Relaxed structures: AgFeSe2

In AgFeSe2, every Fe atom was replaced by Mn or Co. Each began in the structure of AgFeSe2, and the atoms and the lattice relaxed within its symmetry.

AgFeSe2 (I-42d), spin-polarized, relaxed in r2SCAN (our DFT code):
{"group": "I-42d", "cell": {"a": 5.924, "c": 10.95}, "sites": [["Ag", "4a", 0, 0, 0], ["Fe", "4b", 0, 0, 0.5], ["Se", "8d", 0.2109, 0.75, 0.625]]}

AgFeSe2 (I-42d), spin-polarized, relaxed in BEEF-vdW (VASP):
{"group": "I-42d", "cell": {"a": 6.004, "c": 11.074}, "sites": [["Ag", "4a", 0, 0, 0], ["Fe", "4b", 0, 0, 0.5], ["Se", "8d", 0.2047, 0.75, 0.625]]}

AgFeSe2 (I-42d), spin-polarized, relaxed in LDA (our DFT code):
{"group": "I-42d", "cell": {"a": 5.674, "c": 10.685}, "sites": [["Ag", "4a", 0, 0, 0], ["Fe", "4b", 0, 0, 0.5], ["Se", "8d", 0.2082, 0.75, 0.625]]}

AgFeSe2 (I-42d), spin-polarized, relaxed in HSEsol (our DFT code):
{"group": "I-42d", "cell": {"a": 5.874, "c": 10.944}, "sites": [["Ag", "4a", 0, 0, 0], ["Fe", "4b", 0, 0, 0.5], ["Se", "8d", 0.2137, 0.75, 0.625]]}

AgMnSe2 (I-42d), spin-polarized, not the ground state, relaxed in PBEsol (VASP):
{"group": "I-42d", "cell": {"a": 5.637, "c": 11.668}, "sites": [["Ag", "4a", 0, 0, 0], ["Mn", "4b", 0, 0, 0.5], ["Se", "8d", 0.2164, 0.75, 0.625]]}

AgMnSe2 (started in I-42d), spin-polarized, not the ground state, relaxed in BEEF-vdW (VASP):
{"group": "I-4", "cell": {"a": 5.862, "c": 12.028}, "sites": [["Ag", "2a", 0, 0, 0], ["Ag", "2c", 0, 0.5, 0.25], ["Mn", "2b", 0, 0, 0.5], ["Mn", "2d", 0, 0.5, 0.75], ["Se", "8g", 0.2164, 0.7501, 0.6249]]}

AgMnSe2 (I-42d), spin-polarized, not the ground state, relaxed in LDA (our DFT code):
{"group": "I-42d", "cell": {"a": 5.573, "c": 11.304}, "sites": [["Ag", "4a", 0, 0, 0], ["Mn", "4b", 0, 0, 0.5], ["Se", "8d", 0.2119, 0.75, 0.625]]}

AgMnSe2 (started in I-42d), spin-polarized, not the ground state, relaxed in HSEsol (our DFT code) (doubtful: it relaxed to a cell whose proportions differ from the given one's by over 8%):
{"group": "I-4", "cell": {"a": 5.479, "c": 13.029}, "sites": [["Ag", "2a", 0, 0, 0], ["Ag", "2c", 0, 0.5, 0.25], ["Mn", "2b", 0, 0, 0.5], ["Mn", "2d", 0, 0.5, 0.75], ["Se", "8g", 0.2375, 0.75, 0.625]]}

AgCoSe2 (I-42d), spin-polarized, relaxed in PBEsol (VASP):
{"group": "I-42d", "cell": {"a": 5.726, "c": 10.39}, "sites": [["Ag", "4a", 0, 0, 0], ["Co", "4b", 0, 0, 0.5], ["Se", "8d", 0.2004, 0.75, 0.625]]}

AgCoSe2 (I-42d), spin-polarized, relaxed in BEEF-vdW (VASP):
{"group": "I-42d", "cell": {"a": 5.946, "c": 10.76}, "sites": [["Ag", "4a", 0, 0, 0], ["Co", "4b", 0, 0, 0.5], ["Se", "8d", 0.1993, 0.75, 0.625]]}

AgCoSe2 (I-42d), spin-polarized, relaxed in LDA (our DFT code):
{"group": "I-42d", "cell": {"a": 5.669, "c": 10.062}, "sites": [["Ag", "4a", 0, 0, 0], ["Co", "4b", 0, 0, 0.5], ["Se", "8d", 0.1978, 0.75, 0.625]]}
